Relaxed structures: Y2RuF2

Films of Y2RuF2 with (100) faces were cut to different thicknesses. Each has the bulk's composition, and bare surfaces. Indices refer to the conventional cell of the ordered crystal (I4/mmm). The in-plane lattice was held at the bulk's, and all atoms relaxed.

Y2RuF2 (I4/mmm), relaxed in PBEsol (VASP):
{"group": "I4/mmm", "cell": {"a": 3.485, "c": 13.021}, "sites": [["F", "4d", 0, 0.5, 0.25], ["Ru", "2a", 0, 0, 0], ["Y", "4e", 0, 0, 0.3727]]}

The (100) surface of Y2RuF2 (I4/mmm), 3.5 Å film, relaxed in PBEsol (VASP):
10
Lattice="13.0202 0 0 0 3.4852 0 0 0 14.7418" pbc="T T F"
F 3.095 0 6.257
F 9.926 0 6.257
Ru 6.51 1.743 6.709
Y 1.689 1.743 7.035
Y 11.331 1.743 7.035
Y 4.821 0 7.706
Y 8.199 0 7.706
Ru 0 0 8.033
F 3.416 1.743 8.485
F 9.605 1.743 8.485

The (100) surface of Y2RuF2 (I4/mmm), 5.2 Å film, relaxed in PBEsol (VASP):
15
Lattice="13.0202 0 0 0 3.4852 0 0 0 16.4837" pbc="T T F"
F 2.981 0 6.097
F 10.039 0 6.097
Y 1.694 1.743 6.585
Y 11.326 1.743 6.585
Ru 6.51 1.743 6.893
Ru 0 0 8.242
Y 4.863 0 8.242
Y 8.157 0 8.242
F 3.228 1.743 8.242
F 9.792 1.743 8.242
Ru 6.51 1.743 9.591
Y 1.694 1.743 9.899
Y 11.326 1.743 9.899
F 2.981 0 10.387
F 10.039 0 10.387

The (100) surface of Y2RuF2 (I4/mmm), 7.0 Å film, relaxed in PBEsol (VASP):
20
Lattice="13.0202 0 0 0 3.4852 0 0 0 18.2255" pbc="T T F"
F 2.678 0 5.526
F 10.342 0 5.526
Y 1.689 1.743 6.415
Y 11.331 1.743 6.415
Ru 6.51 1.743 7.162
Ru 0 0 8.039
F 3.23 1.743 8.017
F 9.79 1.743 8.017
Y 4.894 0 8.393
Y 8.126 0 8.393
Y 1.616 1.743 9.832
Y 11.404 1.743 9.832
F 3.28 0 10.208
F 9.74 0 10.208
Ru 6.51 1.743 10.187
Ru 0 0 11.063
Y 4.821 0 11.811
Y 8.2 0 11.811
F 3.832 1.743 12.699
F 9.188 1.743 12.699
